Trigonal Zr4S5Te3 from first principles

This crystal was built from Sn4S5Te3 (P3m1; itself made from SnS2 by substitution) by replacing Sn by Zr.

Method
Structure relaxed by rVV10 in our DFT code. Also run on that structure: the hybrid HSE06+D3(BJ) (VASP). Relaxed separately: r2SCAN+D3(BJ) (our DFT code).

Computing times, on virtual CPUs of a shared AMD EPYC server
Method | k-points | One run
rVV10 (our DFT code) | 9×9×1 | 26 s on 1 CPU
r2SCAN+D3(BJ) (our DFT code) | 9×9×1 | 29 s on 1 CPU
HSE06+D3(BJ) (VASP) | 10×10×1 | not given
One run is the wall time to compute the 12-atom cell from scratch, at fixed geometry with those k-points, plus any analysis of its bands, orbitals and charges, which differs between methods. HSE06+D3(BJ) (VASP) takes its exact exchange from every second k-point along each axis.

The formation energy's elemental references include the S8 molecule. HSE06+D3(BJ) tends to make a metal's bands too wide and its moments too large, so a GGA is often nearer to measurement. The density of states is a broadened average over interpolated bands, and can be 20% or more from the value at the Fermi level itself. The geometry comes from the rVV10 functional, which tends to make lattice constants too large, by up to about 3%.

Structure
The crystal is trigonal, P3m1 (No. 156), with a = 3.802 Å, c = 25.190 Å. Its sites are S 1c (2/3, 1/3, 0.3844), 1a (0, 0, 0.2721), 1b (1/3, 2/3, 0.6143), 1a (0, 0, 0.5021), 1a (0, 0, 0.7316); Zr 1b (1/3, 2/3, 0.3286), 1c (2/3, 1/3, 0.0713), 1b (1/3, 2/3, 0.7837), 1c (2/3, 1/3, 0.5580); Te 1b (1/3, 2/3, 0.1468), 1a (0, 0, 0.9952), 1c (2/3, 1/3, 0.8619).

Stability
At 0 K, rVV10 finds no imaginary vibration at the zone centre.

Properties
Property | rVV10 | HSE06+D3(BJ) | r2SCAN+D3(BJ)
Formation energy (eV/atom) | −1.355 | n/a | −1.546
Volume per atom (Å³) | 26.29 | n/a | 25.83
Bulk modulus (GPa) | 34 | n/a | 32
Density of states within 0.4 eV of E_F (states/eV per atom) | 0.36 | 0.22 | 0.28
Shear modulus (GPa) | 17 | n/a | 19

It has no band gap in rVV10, and the states at the Fermi level are mainly Zr d. It has none in HSE06+D3(BJ) either.